Relaxed structures: MnCoP

Biaxial strain was applied to MnCoP in the (0001) plane. Positive strain is tensile. Indices refer to the conventional cell of the ordered crystal (P-62m). The atoms and the rest of the lattice relaxed, so that the only stress is the imposed one.

MnCoP (P-62m), -1.2% biaxial strain in the (0001) plane, spin-polarized, relaxed in PBE (Quantum ESPRESSO):
{"group": "P-62m", "cell": {"a": 5.775, "c": 3.477}, "sites": [["Co", "3g", 0, 0.2548, 0.5], ["Mn", "3f", 0, 0.5916, 0], ["P", "1a", 0, 0, 0], ["P", "2d", "1/3", "2/3", 0.5]]}

MnCoP (P-62m), +1.2% biaxial strain in the (0001) plane, spin-polarized, relaxed in PBE (Quantum ESPRESSO):
{"group": "P-62m", "cell": {"a": 5.915, "c": 3.404}, "sites": [["Co", "3g", 0, 0.2562, 0.5], ["Mn", "3f", 0, 0.5941, 0], ["P", "1a", 0, 0, 0], ["P", "2d", "1/3", "2/3", 0.5]]}

MnCoP (P-62m), +2.4% biaxial strain in the (0001) plane, spin-polarized, relaxed in PBE (Quantum ESPRESSO):
{"group": "P-62m", "cell": {"a": 5.985, "c": 3.368}, "sites": [["Co", "3g", 0, 0.2568, 0.5], ["Mn", "3f", 0, 0.5954, 0], ["P", "1a", 0, 0, 0], ["P", "2d", "1/3", "2/3", 0.5]]}

MnCoP (P-62m), +2.4% biaxial strain in the (0001) plane, other dimensions held, spin-polarized, relaxed in PBE (Quantum ESPRESSO):
{"group": "P-62m", "cell": {"a": 5.985, "c": 3.44}, "sites": [["Co", "3g", 0, 0.2567, 0.5], ["Mn", "3f", 0, 0.5946, 0], ["P", "1a", 0, 0, 0], ["P", "2d", "1/3", "2/3", 0.5]]}
